Crystal record: Ta3NbIr4 (I4/mmm)

Ta3NbIr4 was built from Ta3NbRu4 (I4/mmm; itself made from TaRu by substitution) by replacing Ru by Ir.

The geometry is from PBE (VASP, 450 eV cutoff) under symmetry constraints. Values from the machine-learned potential SevenNet-l3i5 follow a separate relaxation.

Computing times, on virtual CPUs of a shared server
Method | k-points | One run
PBE (VASP) | 9×9×9 | 3.6 min on 1 CPU
rSCAN (VASP) | 9×9×9 | 2.9 min on 4 CPUs
SevenNet-l3i5 | n/a | under 1 s on 1 CPU
One run is the wall time to compute the 8-atom cell from scratch, at fixed geometry with those k-points, plus any analysis of its bands, orbitals and charges, which differs between methods.

The density of states is a broadened average over interpolated bands, and can be 20% or more from the value at the Fermi level itself.

{"space_group": "I4/mmm (No. 139)", "abc_angstrom": [4.076, 4.076, 15.507], "angles": [90, 90, 90], "sites": [["Nb", "2a", 0, 0, 0], ["Ir", "8g", 0, 0.5, 0.1256], ["Ta", "4e", 0, 0, 0.25], ["Ta", "2b", 0, 0, 0.5]]}

Method | Formation energy (eV/atom) | Volume per atom (Å³) | Bulk modulus (GPa) | Density of states at E_F (states/eV per atom)
PBE | −0.583 | 16.10 | n/a | 0.78
SevenNet-l3i5 | −0.551 | 16.18 | 274 | n/a

It has no band gap in PBE, and the states at the Fermi level are mainly Ta d and Ir d.

At 0 K, SevenNet-l3i5 finds no imaginary vibration in a supercell of 32 atoms.